Crystal record: In5Ga3Se7S (P3m1)

The starting structure is that of InSe (P6_3/mmc), with 3/8 of the In replaced by Ga and 1/8 of the Se replaced by S in one ordered arrangement.

The geometry is from HSE06+D3 (VASP, 450 eV cutoff) under symmetry constraints. Values from r2SCAN+D3(BJ) (VASP) and the machine-learned potential PET-MAD-S 1.6+D3(BJ) follow a separate relaxation.

Computing times, on virtual CPUs of a shared Intel Xeon server
Method | k-points | One run
HSE06+D3 (VASP) | 4×4×1 | 9.3 min on 16 CPUs
r2SCAN+D3(BJ) (VASP) | 8×8×1 | 4.4 min on 4 CPUs
r2SCAN-L (VASP) | 8×8×1 | 8.1 min on 2 CPUs
r2SCAN+D4 (VASP) | 8×8×1 | 48 min on 2 CPUs
PET-MAD-S 1.6+D3(BJ) | n/a | under 1 s on 1 CPU
One run is the wall time to compute the 16-atom cell from scratch, at fixed geometry with those k-points, plus any analysis of its bands, orbitals and charges, which differs between methods. Semilocal runs correct the energies, forces and stresses of HSE06+D3 (VASP) for a coarse k-mesh, and a single run's time leaves them out.

The formation energy's elemental references include the S8 molecule. HSE06+D3 (VASP): In tests on layered crystals, this functional mostly had a layer's own lattice within 1%, but put the layers 2 to 3% too far apart. The HSE06+D3 k-mesh is coarse, which can put its gap about 0.05 eV off.

The crystal is trigonal (P3m1). Its primitive cell in extended XYZ format, in Å:
16
Lattice="3.8978 0 0 -1.9489 3.3756 0 0 0 33.7336" pbc="T T T"
S 0 2.25 27.378
Ga 0 2.25 2.602
Ga 1.949 1.125 30.748
Ga 1.949 1.125 28.288
Se 0 2.25 9.878
Se 1.949 1.125 1.504
Se 1.949 1.125 6.543
Se 0 2.25 15.302
Se 1.949 1.125 18.635
Se 1.949 1.125 24.057
Se 0 2.25 31.835
In 0 2.25 5.224
In 1.949 1.125 13.981
In 1.949 1.125 11.2
In 0 2.25 22.737
In 0 2.25 19.957

At 0 K, PET-MAD-S 1.6+D3(BJ) finds no imaginary vibration in a supercell of 64 atoms.

Property | Method and value
Band gap (eV) | HSE06+D3 gives 1.32, r2SCAN+D3(BJ) gives 0.89
Formation energy (eV/atom) | r2SCAN+D3(BJ) gives −0.652, PET-MAD-S 1.6+D3(BJ) gives −0.664
Volume per atom (Å³) | HSE06+D3 gives 27.74, r2SCAN+D3(BJ) gives 27.24, PET-MAD-S 1.6+D3(BJ) gives 27.06
Bulk modulus (GPa) | PET-MAD-S 1.6+D3(BJ) gives 31

Rev-vdW-DF2 in the program VASP disagrees on the band gap, giving 0.31 eV. PBEsol+D3(BJ) in the program GPAW disagrees on the band gap, giving 0.50 eV.